Crystal record: SmNi2B2 (C2/c)

The starting structure is Materials Project mp-1078891.

Method
VASP relaxed the atoms and the lattice in PBE, with PBE PAW potentials (B, Ni_pv, Sm_3), a 520 eV cutoff, Gaussian smearing of 0.1 eV and 6×6×5 k-points along the computed cell's own vectors. The spins are collinear and spin–orbit coupling is left out, so no moment has an orbital part. An atom's moment is the part within a sphere round it, so the atoms' moments needn't add up to the cell's.

Computing times, on virtual CPUs of a shared Intel Xeon server
Method | k-points | Work | Runs | Total CPU time
PBE (VASP) | 6×6×5 | 1 cell of 10 atoms, relaxed | 6 | 2.3 h
A total includes any relaxation, mostly from another method's geometry, and further runs for band edges, spin states, other properties or references, whose cells and meshes can differ.

The 4f electrons of Sm are frozen in the core, as in Sm³⁺, so no computed moment includes theirs. By Hund's rules the free ion has 0.71 μB, from spin and orbit together, and a crystal's field can lower that. The PBE formation energy is against the pure elements, each relaxed by the same method, and has no fitted corrections. In a test on known compounds, such values lay typically 0.05 eV per atom from measured enthalpies, and over 0.18 in one case of ten. It doesn't show whether the crystal is stable against other compounds.

Structure
The crystal is monoclinic (C2/c). Its 10-atom cell in extended XYZ format, in Å:
10
Lattice="4.2386 -2.7083 -0.0073 4.2386 2.7083 -0.0073 -4.108 0 5.4648" pbc="T T T"
B 3.533 -0.952 2.866
B -1.218 -0.952 5.317
B 0.836 0.952 2.584
B 5.587 0.952 0.134
Ni 2.423 0.506 3.815
Ni -0.107 0.506 4.368
Ni 1.947 -0.506 1.635
Ni 4.477 -0.506 1.083
Sm 1.158 -2.063 4.091
Sm 3.212 2.063 1.359

Spin moments in μB, without the 4f electrons of Sm, in the same order of atoms:
PBE: 0.00 0.00 0.00 0.00 0.00 0.00 0.00 0.00 0.00 0.00

Results
Net spin moment of the 10-atom cell, without the 4f electrons of Sm: PBE gives 0.00 μB
Formation energy: PBE gives −0.517 eV/atom
Volume: PBE gives 12.53 Å³ per atom

In PBE the state given has no atom with a moment of 0.1 μB or more, and no gap or one of under 0.1 eV. Its spins started with sizes of 1.5 μB on Ni. The crystal was first relaxed from a start with parallel spins, and two other patterns of signs were then tried at that geometry. Both ended with much the same moments as the first. An order that wasn't tried may lie lower. The relaxation kept the symmetry of the atoms and their starting spins. Any distortions of under 0.02 Å were then averaged out.